Relaxed structures: Co2PdSi2

In Co2PdSi2, one Si atom in 12 was replaced by Ge or Bi. All runs used one cell of 30 atoms, in which the atoms and the lattice relaxed.

Ge substituting for Si in Co2PdSi2 (P4/mbm), 1 in 12, relaxed in r2SCAN:
{"group": "Amm2", "cell": {"a": 7.897, "b": 9.384, "c": 9.406}, "sites": [["Co", "2b", 0.5, 0, 0.3584], ["Co", "2b", 0.5, 0, 0.6414], ["Co", "4c", 0.1675, 0, 0.3583], ["Co", "4c", 0.1688, 0, 0.6387], ["Co", "4e", 0.5, 0.1418, 0.0017], ["Co", "8f", 0.1694, 0.1427, 0.0013], ["Ge", "2a", 0, 0, 0.8466], ["Pd", "4d", 0, 0.2434, 0.2473], ["Pd", "8f", 0.3333, 0.2488, 0.7512], ["Si", "2a", 0, 0, 0.1509], ["Si", "4c", 0.3335, 0, 0.1517], ["Si", "4c", 0.3369, 0, 0.8498], ["Si", "4d", 0, 0.1508, 0.4993], ["Si", "8f", 0.3338, 0.1506, 0.4998]]}

Ge substituting for Si in Co2PdSi2 (P4/mbm), 1 in 12, relaxed in PBEsol:
{"group": "Amm2", "cell": {"a": 7.906, "b": 9.354, "c": 9.372}, "sites": [["Co", "2b", 0.5, 0, 0.3582], ["Co", "2b", 0.5, 0, 0.6416], ["Co", "4c", 0.1674, 0, 0.358], ["Co", "4c", 0.1689, 0, 0.6391], ["Co", "4e", 0.5, 0.142, 0.0014], ["Co", "8f", 0.1693, 0.1429, 0.0014], ["Ge", "2a", 0, 0, 0.8465], ["Pd", "4d", 0, 0.2442, 0.2476], ["Pd", "8f", 0.3333, 0.249, 0.751], ["Si", "2a", 0, 0, 0.1513], ["Si", "4c", 0.3335, 0, 0.1521], ["Si", "4c", 0.3365, 0, 0.8492], ["Si", "4d", 0, 0.1512, 0.4994], ["Si", "8f", 0.3339, 0.1511, 0.4998]]}

Bi substituting for Si in Co2PdSi2 (P4/mbm), 1 in 12, relaxed in r2SCAN:
{"group": "Amm2", "cell": {"a": 7.998, "b": 9.44, "c": 9.547}, "sites": [["Bi", "2a", 0, 0, 0.8413], ["Co", "2b", 0.5, 0, 0.3594], ["Co", "2b", 0.5, 0, 0.6407], ["Co", "4c", 0.1698, 0, 0.3569], ["Co", "4c", 0.1755, 0, 0.6268], ["Co", "4e", 0.5, 0.1416, 0.006], ["Co", "8f", 0.1784, 0.1448, 0.0077], ["Pd", "4d", 0, 0.2313, 0.2414], ["Pd", "8f", 0.3328, 0.2447, 0.7543], ["Si", "2a", 0, 0, 0.1513], ["Si", "4c", 0.3361, 0, 0.1558], ["Si", "4c", 0.347, 0, 0.8517], ["Si", "4d", 0, 0.1509, 0.4949], ["Si", "8f", 0.3368, 0.1509, 0.498]]}

Bi substituting for Si in Co2PdSi2 (P4/mbm), 1 in 12, relaxed in PBEsol:
{"group": "Amm2", "cell": {"a": 8.005, "b": 9.411, "c": 9.502}, "sites": [["Bi", "2a", 0, 0, 0.8416], ["Co", "2b", 0.5, 0, 0.359], ["Co", "2b", 0.5, 0, 0.6409], ["Co", "4c", 0.1695, 0, 0.3569], ["Co", "4c", 0.1763, 0, 0.6278], ["Co", "4e", 0.5, 0.1418, 0.0055], ["Co", "8f", 0.1785, 0.145, 0.0077], ["Pd", "4d", 0, 0.2322, 0.2415], ["Pd", "8f", 0.3329, 0.2454, 0.754], ["Si", "2a", 0, 0, 0.1516], ["Si", "4c", 0.336, 0, 0.1561], ["Si", "4c", 0.3462, 0, 0.8508], ["Si", "4d", 0, 0.1514, 0.4954], ["Si", "8f", 0.3369, 0.1513, 0.498]]}
